Relaxed structures: MnCuCdAl

Superlattices of MnCuCdAl and MnCuCdIn were built with (001) interfaces. Each has n planes of Al and then n of In, and n was varied. Each stands free: its atoms and lattice relaxed, so the two kinds of layer share one in-plane lattice. The two pure crystals are given unstrained, in the same structure.

Mn2Cu2Cd2AlIn (P4mm), 2 + 2 superlattice, spin-polarized, relaxed in PBEsol (VASP):
{"group": "P4mm", "cell": {"a": 2.921, "c": 28.548}, "sites": [["Al", "1a", 0, 0, 0.5676], ["Al", "1a", 0, 0, 0.8057], ["Cd", "1a", 0, 0, 0.1888], ["Cd", "1a", 0, 0, 0.4514], ["Cd", "1a", 0, 0, 0.6891], ["Cd", "1a", 0, 0, 0.9269], ["Cu", "1b", 0.5, 0.5, 0.2526], ["Cu", "1b", 0.5, 0.5, 0.5161], ["Cu", "1b", 0.5, 0.5, 0.754], ["Cu", "1b", 0.5, 0.5, 0.9907], ["In", "1a", 0, 0, 0.0547], ["In", "1a", 0, 0, 0.3168], ["Mn", "1b", 0.5, 0.5, 0.1214], ["Mn", "1b", 0.5, 0.5, 0.3836], ["Mn", "1b", 0.5, 0.5, 0.6212], ["Mn", "1b", 0.5, 0.5, 0.8596]]}
